Orthorhombic YCrFe11 from first principles

The starting structure is Materials Project mp-1216029.

VASP relaxed the atoms and the lattice in PBE, with PBE PAW potentials (Cr_pv, Fe_pv, Y_sv), a 520 eV cutoff, Gaussian smearing of 0.1 eV and 6×6×6 k-points along the computed cell's own vectors. The spins are collinear and spin–orbit coupling is left out, so no moment has an orbital part. An atom's moment is the part within a sphere round it, so the atoms' moments needn't add up to the cell's. In a test, such moments on V to Ni lay typically 0.2 to 0.4 μB from measured ordered moments.

Computing times, on virtual CPUs of a shared Intel Xeon server
Method | k-points | Work | Runs | Total CPU time
PBE (VASP) | 6×6×6 | 1 cell of 13 atoms, relaxed | 6 | 52 h
A total includes any relaxation, mostly from another method's geometry, and further runs for band edges, spin states, other properties or references, whose cells and meshes can differ.

The PBE formation energy is against the pure elements, each relaxed by the same method, and has no fitted corrections. In a test on known compounds, such values lay typically 0.05 eV per atom from measured enthalpies, and over 0.18 in one case of ten. It doesn't show whether the crystal is stable against other compounds.

The crystal is orthorhombic, Imm2 (No. 44), with a = 4.672 Å, b = 8.363 Å, c = 8.490 Å. These and the sites are of the conventional cell, and the computed one has 13 atoms.

Element | Site | Position | Spin moment in PBE (μB)
Cr | 2a | 0, 0, 0.3663 | −2.24
Fe | 4d | 0, 0.2767, 0.5008 | 2.23
Fe | 2b | 1/2, 0, 0.2316 | 2.09
Fe | 2b | 0, 1/2, 0.2696 | 2.26
Fe | 8e | 0.2499, 0.2482, 0.2496 | 1.82
Fe | 2a | 0, 0, 0.6338 | 2.27
Fe | 4d | 0, 0.3587, 0.0020 | 2.44
Y | 2a | 0, 0, 0.9947 | −0.35

Net spin moment of the 13-atom cell: PBE gives 20.08 μB
Formation energy: PBE gives −0.020 eV/atom
Volume: PBE gives 12.76 Å³ per atom

In PBE the state given has antiparallel spins that don't cancel, and no gap or one of under 0.1 eV. Its spins started with sizes of 3 μB on Cr and 3 μB on Fe. The crystal was first relaxed from a start with parallel spins, and one other pattern of signs was then tried at that geometry. That ended with much the same moments as the first. An order that wasn't tried may lie lower. The relaxation kept the symmetry of the atoms and their starting spins. Any distortions of under 0.02 Å were then averaged out.